Relaxed structures: Ta4InC3

The amount of Ge in Ta4InC3 was varied, by putting it in place of one C atom (site 1 of 2) in cells of 48 and 16 atoms. In each cell the atoms and the lattice relaxed.

Ge substituting for C (site 1 of 2) in Ta4InC3 (P63/mmc), 5.56% Ge, relaxed in r2SCAN (VASP):
{"group": "P-31m", "cell": {"a": 5.499, "c": 25.016}, "sites": [["C", "1b", 0, 0, 0.5], ["C", "2c", "1/3", "2/3", 0], ["C", "2d", "1/3", "2/3", 0.5], ["C", "6k", 0, 0.3258, 0.8908], ["C", "6k", 0, 0.3333, 0.6037], ["Ge", "1a", 0, 0, 0], ["In", "6k", 0, 0.3335, 0.2527], ["Ta", "2e", 0, 0, 0.1551], ["Ta", "2e", 0, 0, 0.3495], ["Ta", "4h", "1/3", "2/3", 0.1563], ["Ta", "4h", "1/3", "2/3", 0.3497], ["Ta", "6k", 0, 0.3332, 0.4468], ["Ta", "6k", 0, 0.3579, 0.0588]]}

Ge substituting for C (site 1 of 2) in Ta4InC3 (P63/mmc), 5.56% Ge, relaxed in PBEsol (VASP):
{"group": "P-31m", "cell": {"a": 5.468, "c": 24.865}, "sites": [["C", "1b", 0, 0, 0.5], ["C", "2c", "1/3", "2/3", 0], ["C", "2d", "1/3", "2/3", 0.5], ["C", "6k", 0, 0.3256, 0.8906], ["C", "6k", 0, 0.3333, 0.6039], ["Ge", "1a", 0, 0, 0], ["In", "6k", 0, 0.3336, 0.2527], ["Ta", "2e", 0, 0, 0.1556], ["Ta", "2e", 0, 0, 0.3494], ["Ta", "4h", "1/3", "2/3", 0.1564], ["Ta", "4h", "1/3", "2/3", 0.3495], ["Ta", "6k", 0, 0.3333, 0.4469], ["Ta", "6k", 0, 0.3579, 0.0589]]}

Ge substituting for C (site 1 of 2) in Ta4InC3 (P63/mmc), 16.7% Ge, relaxed in r2SCAN (VASP):
16
Lattice="3.1657 0 0 -1.5828 2.7415 0 0 0 26.1409" pbc="T T T"
Ge 0 0 0
Ta 0 1.828 2.097
C 1.583 0.914 3.273
Ta 0 0 4.457
In 0 1.828 6.88
Ta 0 0 9.3
C 1.583 0.914 10.472
Ta 0 1.828 11.739
C 0 0 13.07
Ta 1.583 0.914 14.402
C 0 1.828 15.669
Ta 0 0 16.84
In 1.583 0.914 19.261
Ta 0 0 21.684
C 0 1.828 22.867
Ta 1.583 0.914 24.044

Ge substituting for C (site 1 of 2) in Ta4InC3 (P63/mmc), 16.7% Ge, relaxed in PBEsol (VASP):
16
Lattice="3.1432 0 0 -1.5716 2.7221 0 0 0 26.0823" pbc="T T T"
Ge 0 0 0
Ta 0 1.815 2.12
C 1.572 0.907 3.297
Ta 0 0 4.477
In 0 1.815 6.882
Ta 0 0 9.286
C 1.572 0.907 10.452
Ta 0 1.815 11.718
C 0 0 13.041
Ta 1.572 0.907 14.364
C 0 1.815 15.63
Ta 0 0 16.796
In 1.572 0.907 19.201
Ta 0 0 21.605
C 0 1.815 22.785
Ta 1.572 0.907 23.962
